Relaxed structures: GeSi3O8

In GeSi3O8, every Si atom was replaced by Ti, Sn or Hf. Each began in the structure of GeSi3O8, and the atoms and the lattice relaxed within its symmetry.

GeSi3O8 (P312), unstable to distortion according to a learned potential, relaxed in r2SCAN:
{"group": "P312", "cell": {"a": 5.053, "c": 17.443}, "sites": [["Ge", "2g", 0, 0, 0.1564], ["O", "1c", "1/3", "2/3", 0], ["O", "1d", "1/3", "2/3", 0.5], ["O", "2g", 0, 0, 0.2546], ["O", "6l", 0.0545, 0.3466, 0.1232], ["O", "6l", 0.083, 0.3333, 0.6227], ["Si", "2g", 0, 0, 0.3464], ["Si", "2h", "1/3", "2/3", 0.0919], ["Si", "2h", "1/3", "2/3", 0.4082]]}

GeTi3O8 (P312), relaxed in r2SCAN (doubtful):
{"group": "P312", "cell": {"a": 5.783, "c": 19.059}, "sites": [["Ge", "2g", 0, 0, 0.1547], ["O", "1c", "1/3", "2/3", 0], ["O", "1d", "1/3", "2/3", 0.5], ["O", "2g", 0, 0, 0.2455], ["O", "6l", 0.1156, 0.3328, 0.6271], ["O", "6l", 0.1474, 0.3264, 0.1247], ["Ti", "2g", 0, 0, 0.34], ["Ti", "2h", "1/3", "2/3", 0.0946], ["Ti", "2h", "1/3", "2/3", 0.4052]]}

GeSn3O8 (P312), unstable to distortion according to a learned potential, relaxed in r2SCAN:
{"group": "P312", "cell": {"a": 5.531, "c": 20.096}, "sites": [["Ge", "2g", 0, 0, 0.1545], ["O", "1c", "1/3", "2/3", 0], ["O", "1d", "1/3", "2/3", 0.5], ["O", "2g", 0, 0, 0.2402], ["O", "6l", 0.0129, 0.3333, 0.63], ["O", "6l", 0.0294, 0.3113, 0.1258], ["Sn", "2g", 0, 0, 0.3354], ["Sn", "2h", "1/3", "2/3", 0.095], ["Sn", "2h", "1/3", "2/3", 0.4048]]}

GeSn3O8 (P312), unstable to distortion according to a learned potential, relaxed in PBEsol:
{"group": "P312", "cell": {"a": 5.516, "c": 20.111}, "sites": [["Ge", "2g", 0, 0, 0.1544], ["O", "1c", "1/3", "2/3", 0], ["O", "1d", "1/3", "2/3", 0.5], ["O", "2g", 0, 0, 0.2405], ["O", "6l", 0.0067, 0.3333, 0.6299], ["O", "6l", 0.0224, 0.3111, 0.1257], ["Sn", "2g", 0, 0, 0.3357], ["Sn", "2h", "1/3", "2/3", 0.0952], ["Sn", "2h", "1/3", "2/3", 0.4047]]}

GeHf3O8 (P312), relaxed in r2SCAN:
{"group": "P312", "cell": {"a": 6.043, "c": 20.236}, "sites": [["Ge", "2g", 0, 0, 0.1526], ["Hf", "2g", 0, 0, 0.334], ["Hf", "2h", "1/3", "2/3", 0.0955], ["Hf", "2h", "1/3", "2/3", 0.4039], ["O", "1c", "1/3", "2/3", 0], ["O", "1d", "1/3", "2/3", 0.5], ["O", "2g", 0, 0, 0.2383], ["O", "6l", 0.0921, 0.3326, 0.6307], ["O", "6l", 0.1569, 0.3142, 0.1248]]}

GeHf3O8 (P312), relaxed in PBEsol:
{"group": "P312", "cell": {"a": 6.053, "c": 20.221}, "sites": [["Ge", "2g", 0, 0, 0.1524], ["Hf", "2g", 0, 0, 0.3342], ["Hf", "2h", "1/3", "2/3", 0.0955], ["Hf", "2h", "1/3", "2/3", 0.404], ["O", "1c", "1/3", "2/3", 0], ["O", "1d", "1/3", "2/3", 0.5], ["O", "2g", 0, 0, 0.2385], ["O", "6l", 0.0962, 0.3325, 0.6305], ["O", "6l", 0.1571, 0.3152, 0.1245]]}
